Relaxed structures: Mg2SnSiN4

Hydrostatic pressure was applied to Mg2SnSiN4. The atoms and the lattice relaxed at each pressure.

Mg2SnSiN4 (I-42m), relaxed in HSE06 (VASP):
{"group": "I-42m", "cell": {"a": 4.498, "c": 9.479}, "sites": [["Mg", "4d", 0, 0.5, 0.25], ["N", "8i", 0.2202, 0.2202, 0.6129], ["Si", "2b", 0, 0, 0.5], ["Sn", "2a", 0, 0, 0]]}

Mg2SnSiN4 (I-42m), relaxed in TPSS (VASP):
{"group": "I-42m", "cell": {"a": 4.532, "c": 9.551}, "sites": [["Mg", "4d", 0, 0.5, 0.25], ["N", "8i", 0.2182, 0.2182, 0.6139], ["Si", "2b", 0, 0, 0.5], ["Sn", "2a", 0, 0, 0]]}

Mg2SnSiN4 (I-42m), at 1.5 GPa, relaxed in HSE06 (VASP):
{"group": "I-42m", "cell": {"a": 4.486, "c": 9.449}, "sites": [["Mg", "4d", 0, 0.5, 0.25], ["N", "8i", 0.2202, 0.2202, 0.6131], ["Si", "2b", 0, 0, 0.5], ["Sn", "2a", 0, 0, 0]]}

Mg2SnSiN4 (I-42m), at 1.5 GPa, relaxed in PBEsol (GPAW):
{"group": "I-42m", "cell": {"a": 4.494, "c": 9.5}, "sites": [["Mg", "4d", 0, 0.5, 0.25], ["N", "8i", 0.2207, 0.2207, 0.6138], ["Si", "2b", 0, 0, 0.5], ["Sn", "2a", 0, 0, 0]]}

Mg2SnSiN4 (I-42m), at 1.5 GPa, relaxed in r2SCAN (VASP):
{"group": "I-42m", "cell": {"a": 4.499, "c": 9.442}, "sites": [["Mg", "4d", 0, 0.5, 0.25], ["N", "8i", 0.2194, 0.2194, 0.6138], ["Si", "2b", 0, 0, 0.5], ["Sn", "2a", 0, 0, 0]]}

Mg2SnSiN4 (I-42m), at 1.5 GPa, relaxed in TPSS (VASP):
{"group": "I-42m", "cell": {"a": 4.519, "c": 9.519}, "sites": [["Mg", "4d", 0, 0.5, 0.25], ["N", "8i", 0.2183, 0.2183, 0.6141], ["Si", "2b", 0, 0, 0.5], ["Sn", "2a", 0, 0, 0]]}

Mg2SnSiN4 (I-42m), at 3 GPa, relaxed in HSE06 (VASP):
{"group": "I-42m", "cell": {"a": 4.474, "c": 9.42}, "sites": [["Mg", "4d", 0, 0.5, 0.25], ["N", "8i", 0.2203, 0.2203, 0.6133], ["Si", "2b", 0, 0, 0.5], ["Sn", "2a", 0, 0, 0]]}

Mg2SnSiN4 (I-42m), at 3 GPa, relaxed in PBEsol (GPAW):
{"group": "I-42m", "cell": {"a": 4.481, "c": 9.47}, "sites": [["Mg", "4d", 0, 0.5, 0.25], ["N", "8i", 0.2207, 0.2207, 0.614], ["Si", "2b", 0, 0, 0.5], ["Sn", "2a", 0, 0, 0]]}

Mg2SnSiN4 (I-42m), at 3 GPa, relaxed in r2SCAN (VASP):
{"group": "I-42m", "cell": {"a": 4.487, "c": 9.413}, "sites": [["Mg", "4d", 0, 0.5, 0.25], ["N", "8i", 0.2195, 0.2195, 0.614], ["Si", "2b", 0, 0, 0.5], ["Sn", "2a", 0, 0, 0]]}

Mg2SnSiN4 (I-42m), at 3 GPa, relaxed in TPSS (VASP):
{"group": "I-42m", "cell": {"a": 4.505, "c": 9.488}, "sites": [["Mg", "4d", 0, 0.5, 0.25], ["N", "8i", 0.2183, 0.2183, 0.6143], ["Si", "2b", 0, 0, 0.5], ["Sn", "2a", 0, 0, 0]]}

Mg2SnSiN4 (I-42m), at 4.5 GPa, relaxed in HSE06 (VASP):
{"group": "I-42m", "cell": {"a": 4.462, "c": 9.393}, "sites": [["Mg", "4d", 0, 0.5, 0.25], ["N", "8i", 0.2203, 0.2203, 0.6135], ["Si", "2b", 0, 0, 0.5], ["Sn", "2a", 0, 0, 0]]}

Mg2SnSiN4 (I-42m), at 4.5 GPa, relaxed in PBEsol (GPAW):
{"group": "I-42m", "cell": {"a": 4.469, "c": 9.441}, "sites": [["Mg", "4d", 0, 0.5, 0.25], ["N", "8i", 0.2208, 0.2208, 0.6142], ["Si", "2b", 0, 0, 0.5], ["Sn", "2a", 0, 0, 0]]}

Mg2SnSiN4 (I-42m), at 4.5 GPa, relaxed in r2SCAN (VASP):
{"group": "I-42m", "cell": {"a": 4.475, "c": 9.384}, "sites": [["Mg", "4d", 0, 0.5, 0.25], ["N", "8i", 0.2195, 0.2195, 0.6142], ["Si", "2b", 0, 0, 0.5], ["Sn", "2a", 0, 0, 0]]}

Mg2SnSiN4 (I-42m), at 4.5 GPa, relaxed in TPSS (VASP):
{"group": "I-42m", "cell": {"a": 4.493, "c": 9.458}, "sites": [["Mg", "4d", 0, 0.5, 0.25], ["N", "8i", 0.2183, 0.2183, 0.6145], ["Si", "2b", 0, 0, 0.5], ["Sn", "2a", 0, 0, 0]]}
